Relaxed structures: W2Ru3Ir3

In W2Ru3Ir3, one Ir atom in 12 (site 3 of 3) was replaced by Pd or Ag. All runs used one cell of 32 atoms, in which the atoms and the lattice relaxed.

W2Ru3Ir3 (Pm), relaxed in r2SCAN:
{"group": "Pm", "cell": {"a": 5.465, "b": 4.369, "c": 5.483, "beta": 119.74}, "sites": [["Ir", "1a", 0.5027, 0, 0.5026], ["Ir", "1b", 0.3368, 0.5, 0.1686], ["Ir", "1b", 0.8334, 0.5, 0.169], ["Ru", "1a", 0.0002, 0, 0.5043], ["Ru", "1a", 0.5017, 0, 0.0047], ["Ru", "1b", 0.8356, 0.5, 0.6679], ["W", "1a", 0.0004, 0, 0.9985], ["W", "1b", 0.3326, 0.5, 0.6711]]}

W2Ru3Ir3 (Pm), relaxed in PBEsol:
{"group": "Pm", "cell": {"a": 5.444, "b": 4.354, "c": 5.461, "beta": 119.76}, "sites": [["Ir", "1a", 0.503, 0, 0.5025], ["Ir", "1b", 0.3369, 0.5, 0.1689], ["Ir", "1b", 0.8333, 0.5, 0.1696], ["Ru", "1a", 0.5018, 0, 0.0046], ["Ru", "1a", 0.9998, 0, 0.5037], ["Ru", "1b", 0.8352, 0.5, 0.6676], ["W", "1a", 0.0004, 0, 0.999], ["W", "1b", 0.3328, 0.5, 0.6709]]}

W2Ru3Ir3 (Pm), relaxed in HSE06:
{"group": "Pm", "cell": {"a": 5.439, "b": 4.346, "c": 5.458, "beta": 119.74}, "sites": [["Ir", "1a", 0.5023, 0, 0.5031], ["Ir", "1b", 0.3368, 0.5, 0.1682], ["Ir", "1b", 0.8337, 0.5, 0.1681], ["Ru", "1a", 0.0003, 0, 0.5051], ["Ru", "1a", 0.5018, 0, 0.0054], ["Ru", "1b", 0.8361, 0.5, 0.6679], ["W", "1a", 0.0003, 0, 0.9977], ["W", "1b", 0.332, 0.5, 0.6714]]}

Pd substituting for Ir (site 3 of 3) in W2Ru3Ir3 (Pm), 1 in 12, relaxed in r2SCAN:
32
Lattice="-2.7467 4.3712 -4.7666 2.7467 4.3712 4.7666 8.1786 0 -4.756" pbc="T T T"
W 5.426 4.372 -9.514
Ru 4.09 4.361 -7.159
Ir 6.796 2.186 -5.561
Ir 6.803 6.557 -5.558
Ru -0.011 4.372 -4.787
Ru 5.45 4.36 -4.788
W 2.695 4.348 -4.742
W 8.173 4.371 -4.747
Ru 2.714 2.186 -3.179
W 5.467 2.186 -3.212
Ru 8.173 2.186 -3.178
Ru 2.714 6.557 -3.174
W 5.486 6.557 -3.183
Ru 8.171 6.557 -3.175
Ir -1.38 4.369 -2.394
Ru 1.369 4.37 -2.402
Ir 4.086 4.37 -2.392
Ru 6.836 4.381 -2.393
Ir 1.369 2.186 -0.799
Ir 4.078 2.186 -0.802
Pd 6.833 2.186 -0.803
Ir 1.365 6.557 -0.808
Ir 4.08 6.557 -0.802
Ir 6.825 6.557 -0.796
Ru 2.735 4.371 -0.02
W 5.442 4.395 0.025
Ru 8.197 4.382 -0.021
W 2.757 2.186 1.567
W 2.751 6.557 1.57
Ir 1.367 4.373 2.372
Ru 4.116 4.373 2.365
Ir 6.832 4.372 2.374

Pd substituting for Ir (site 3 of 3) in W2Ru3Ir3 (Pm), 1 in 12, relaxed in PBEsol:
32
Lattice="-2.7354 4.356 -4.7461 2.7354 4.356 4.7461 8.1464 0 -4.7364" pbc="T T T"
W 5.407 4.357 -9.476
Ru 4.073 4.346 -7.126
Ir 6.77 4.354 -7.119
Ir 6.77 2.178 -5.539
Ir 6.776 6.534 -5.537
Ru 5.427 4.346 -4.767
Ru -0.012 4.356 -4.765
W 2.688 4.334 -4.727
W 8.142 4.355 -4.73
Ru 2.705 2.178 -3.165
W 5.444 2.178 -3.194
Ru 8.143 2.178 -3.163
Ru 2.704 6.534 -3.16
W 5.461 6.534 -3.17
Ru 8.14 6.534 -3.161
Ru 1.363 4.355 -2.389
Ir 4.067 4.355 -2.381
Ru 6.808 4.366 -2.38
Ir 9.505 4.358 -2.373
Ir 1.366 2.178 -0.799
Ir 4.062 2.178 -0.801
Pd 6.808 2.178 -0.801
Ir 1.362 6.534 -0.807
Ir 4.064 6.534 -0.801
Ir 6.801 6.534 -0.796
Ru 2.724 4.356 -0.019
W 5.424 4.378 0.019
Ru 8.163 4.366 -0.02
W 2.743 2.178 1.561
W 2.738 6.534 1.564
Ru 4.099 4.357 2.357
Ir 6.802 4.357 2.365

Pd substituting for Ir (site 3 of 3) in W2Ru3Ir3 (Pm), 1 in 12, relaxed in HSE06:
32
Lattice="-2.7335 4.3486 -4.7451 2.7335 4.3486 4.7451 8.1382 0 -4.7339" pbc="T T T"
W 5.396 4.349 -9.466
Ru 4.074 4.337 -7.13
Ir 6.761 2.174 -5.533
Ir 6.765 6.523 -5.53
Ru 5.427 4.335 -4.772
Ru -0.01 4.35 -4.768
W 2.676 4.325 -4.714
W 8.13 4.348 -4.721
Ru 2.698 2.174 -3.164
W 5.444 2.174 -3.201
Ru 8.128 2.174 -3.16
Ru 2.696 6.523 -3.154
W 5.466 6.523 -3.17
Ru 8.126 6.523 -3.16
Ir -1.368 4.345 -2.385
Ru 1.365 4.346 -2.395
Ir 4.069 4.347 -2.384
Ru 6.808 4.361 -2.385
Ir 1.359 2.174 -0.791
Ir 4.053 2.174 -0.797
Pd 6.796 2.174 -0.795
Ir 1.354 6.523 -0.802
Ir 4.057 6.523 -0.796
Ir 6.785 6.523 -0.788
Ru 2.724 4.347 -0.023
W 5.41 4.372 0.031
Ru 8.16 4.362 -0.026
W 2.749 2.174 1.558
W 2.742 6.523 1.56
Ru 4.098 4.351 2.35
Ir 1.366 4.353 2.36
Ir 6.803 4.351 2.361

Ag substituting for Ir (site 3 of 3) in W2Ru3Ir3 (Pm), 1 in 12, relaxed in r2SCAN:
32
Lattice="-2.7527 4.3768 -4.7748 2.7527 4.3768 4.7748 8.1863 0 -4.7583" pbc="T T T"
W 5.426 4.378 -9.523
Ru 4.092 4.349 -7.169
Ir 6.808 2.188 -5.571
Ir 6.832 6.565 -5.565
Ru -0.015 4.378 -4.792
Ru 5.456 4.351 -4.792
W 2.676 4.331 -4.735
W 8.179 4.376 -4.748
Ru 2.717 2.188 -3.179
W 5.468 2.188 -3.234
Ru 8.192 2.188 -3.188
Ru 2.714 6.565 -3.165
W 5.511 6.565 -3.171
Ru 8.187 6.565 -3.178
Ir -1.381 4.376 -2.399
Ru 1.367 4.375 -2.404
Ir 4.092 4.375 -2.395
Ru 6.845 4.405 -2.395
Ir 1.368 2.188 -0.796
Ir 4.065 2.188 -0.806
Ag 6.84 2.188 -0.802
Ir 1.365 6.565 -0.811
Ir 4.081 6.565 -0.804
Ir 6.826 6.565 -0.79
Ru 2.737 4.376 -0.017
W 5.429 4.423 0.04
Ru 8.209 4.403 -0.017
W 2.766 2.188 1.567
W 2.755 6.565 1.572
Ir 1.372 4.378 2.376
Ru 4.12 4.379 2.371
Ir 6.845 4.379 2.379

Ag substituting for Ir (site 3 of 3) in W2Ru3Ir3 (Pm), 1 in 12, relaxed in PBEsol:
32
Lattice="-2.7409 4.3617 -4.7538 2.7409 4.3617 4.7538 8.1529 0 -4.7385" pbc="T T T"
W 5.407 4.363 -9.484
Ru 4.074 4.336 -7.136
Ir 6.775 4.361 -7.126
Ir 6.78 2.181 -5.548
Ir 6.803 6.542 -5.543
Ru 5.433 4.338 -4.77
Ru -0.015 4.362 -4.771
W 2.672 4.318 -4.72
W 8.148 4.361 -4.731
Ru 2.708 2.181 -3.164
W 5.444 2.181 -3.214
Ru 8.16 2.181 -3.173
Ru 2.704 6.542 -3.152
W 5.482 6.542 -3.159
Ru 8.154 6.542 -3.163
Ru 1.362 4.36 -2.391
Ir 4.072 4.36 -2.384
Ru 6.815 4.387 -2.382
Ir 9.516 4.362 -2.372
Ir 1.365 2.181 -0.796
Ir 4.05 2.181 -0.804
Ag 6.813 2.181 -0.8
Ir 1.362 6.542 -0.81
Ir 4.065 6.542 -0.803
Ir 6.802 6.542 -0.79
Ru 2.725 4.361 -0.017
W 5.412 4.405 0.033
Ru 8.174 4.386 -0.016
W 2.751 2.181 1.562
W 2.742 6.542 1.567
Ru 4.102 4.364 2.363
Ir 6.813 4.363 2.37

Ag substituting for Ir (site 3 of 3) in W2Ru3Ir3 (Pm), 1 in 12, relaxed in HSE06:
32
Lattice="-2.7399 4.3537 -4.7535 2.7399 4.3537 4.7535 8.1496 0 -4.738" pbc="T T T"
W 5.399 4.355 -9.476
Ru 4.081 4.321 -7.141
Ir 6.776 2.177 -5.546
Ir 6.799 6.531 -5.541
Ru 5.436 4.324 -4.778
Ru -0.014 4.357 -4.774
W 2.655 4.308 -4.707
W 8.139 4.352 -4.723
Ru 2.703 2.177 -3.165
W 5.447 2.177 -3.226
Ru 8.149 2.177 -3.169
W 5.495 6.531 -3.158
Ru 8.149 6.531 -3.166
Ru 2.697 6.531 -3.141
Ir -1.368 4.35 -2.39
Ru 1.363 4.351 -2.397
Ir 4.08 4.351 -2.388
Ru 6.821 4.386 -2.388
Ir 1.358 2.177 -0.786
Ir 4.035 2.177 -0.803
Ag 6.806 2.177 -0.795
Ir 1.353 6.531 -0.806
Ir 4.061 6.531 -0.8
Ir 6.787 6.531 -0.782
Ru 2.725 4.351 -0.02
W 5.395 4.399 0.047
Ru 8.176 4.383 -0.025
W 2.761 2.177 1.557
W 2.748 6.531 1.562
Ir 1.372 4.358 2.364
Ru 4.103 4.357 2.356
Ir 6.82 4.356 2.365
